Crystal record: ZrCu2Ni2In (P-4m2)

ZrCu2Ni2In was modelled from YNi4In (F-43m) by making a 2 + 2 superlattice of Ni and Cu (001) planes, then replacing Y by Zr.

Method
Structure relaxed by r2SCAN in the program VASP. Relaxed separately: the machine-learned potential PET-OMat-S.

Computing times, on virtual CPUs of a shared AMD EPYC server
Method | k-points | One run
r2SCAN (VASP) | 7×7×5 | 2.7 min on 16 CPUs
PET-OMat-S | n/a | under 1 s on 1 CPU
One run is the wall time to compute the 12-atom cell from scratch, at fixed geometry with those k-points, plus any analysis of its bands, orbitals and charges, which differs between methods.

The properties listed below are for a state with no moment on Ni. The density of states is a broadened average over interpolated bands, and can be 20% or more from the value at the Fermi level itself. A review of the runs doubts the density of states, as the average over energy may be far from the value at the Fermi level itself, and can even change the other way.

Properties
Property | Method and value
Formation energy (eV/atom) | r2SCAN gives −0.281, PET-OMat-S gives −0.276
Volume per atom (Å³) | r2SCAN gives 13.99, PET-OMat-S gives 14.29
Bulk modulus (GPa) | PET-OMat-S gives 138
Density of states within 0.4 eV of E_F (states/eV per atom) | r2SCAN gives 0.61

It has no band gap in r2SCAN.

Stability
At 0 K, PET-OMat-S finds no imaginary vibration in a supercell of 48 atoms.

Structure
The crystal is tetragonal (P-4m2). Its primitive cell in JSON:
{"lattice_angstrom": [[4.9179, 0.0, 0.0], [0.0, 4.9179, 0.0], [0.0, 0.0, 6.9422]], "species": ["Cu", "Cu", "Cu", "Cu", "Ni", "Ni", "Ni", "Ni", "Zr", "Zr", "In", "In"], "fractional": [[0.0, 0.7478, 0.3739], [0.2522, 0.0, 0.6261], [0.0, 0.2522, 0.3739], [0.7478, 0.0, 0.6261], [0.5, 0.2529, 0.8752], [0.7471, 0.5, 0.1248], [0.5, 0.7471, 0.8752], [0.2529, 0.5, 0.1248], [0.0, 0.0, 0.0], [0.5, 0.5, 0.5], [0.5, 0.0, 0.2437], [0.0, 0.5, 0.7563]]}